Crystal record: VPd2Zn (P4/mmm)

This crystal was modelled from VPd2Au (P4/mmm) by replacing Au by Zn.

How was it computed?
PBEsol: plane-wave DFT (our DFT code), gave the structure
HSE06: hybrid DFT (our DFT code), relaxed for itself

Computing times, on virtual CPUs of a shared AMD EPYC server
Method | k-points | One run
PBEsol (our DFT code) | 14×14×5 | 23 s on 1 CPU
r2SCAN (our DFT code) | 14×14×5 | 32 s on 1 CPU
mBEEF (VASP) | 14×14×5 | not given
HSE06 (our DFT code) | 11×11×4 | 43 s on 2 CPUs
One run is the wall time to compute the 4-atom cell from scratch, at fixed geometry with those k-points, plus any analysis of its bands, orbitals and charges, which differs between methods.

The plasma energy is the unscreened one, from the bands' slopes on the Fermi surface, which was sampled on a fine grid of its own, and not on the k-mesh. It is not the plasmon's energy, which is shifted by transitions between bands. Among metals that have been measured, Drude fits to optical data mostly come within 10% of such values for simple and noble metals. They are up to about 40% lower for transition metals and their compounds, and lower still for strongly correlated ones. The mean over directions is a root mean square. The resistivity is only the part that phonons cause in a perfect, ordered crystal, by the Boltzmann equation with harmonic phonons and no thermal expansion. In tests, half of 74 compounds measured 1.1 to 2 times r2SCAN's value, or 1.2 to 2.1 times PBEsol's, in part from their defects. A quarter measured more, carbides often several times as much, and a few about a third less than was computed. The mean over directions is the inverse of the mean conductivity, and is near a polycrystal's value. HSE06 tends to make a metal's bands too wide and its moments too large, so a GGA is often nearer to measurement.

What does the calculation predict?
Property | Method and value
Formation energy (eV/atom) | PBEsol gives −0.393, HSE06 gives −0.447
Volume per atom (Å³) | PBEsol gives 13.67, HSE06 gives 13.92
Resistivity from phonons at 300 K (mean over directions), in μΩ cm | PBEsol gives 15.0
Drude plasma energy (mean over directions), in eV | PBEsol gives 5.00

It has no band gap in PBEsol, and the states at the Fermi level are mainly V d and Pd d. It has none in HSE06 either. BLYP in the program Quantum ESPRESSO disagrees on the volume per atom, giving 15.09 Å³.

What is known of its stability?
At 0 K, PBEsol finds no imaginary vibration in a supercell of 200 atoms, though r2SCAN in our DFT code finds an imaginary vibration in a supercell of 200 atoms, which may only come from too few k-points.

Where are the atoms?
The crystal is tetragonal, P4/mmm (No. 123), with a = 2.730 Å, c = 7.340 Å. Its sites are V 1a (0, 0, 0); Pd 2h (1/2, 1/2, 0.251); Zn 1b (0, 0, 1/2).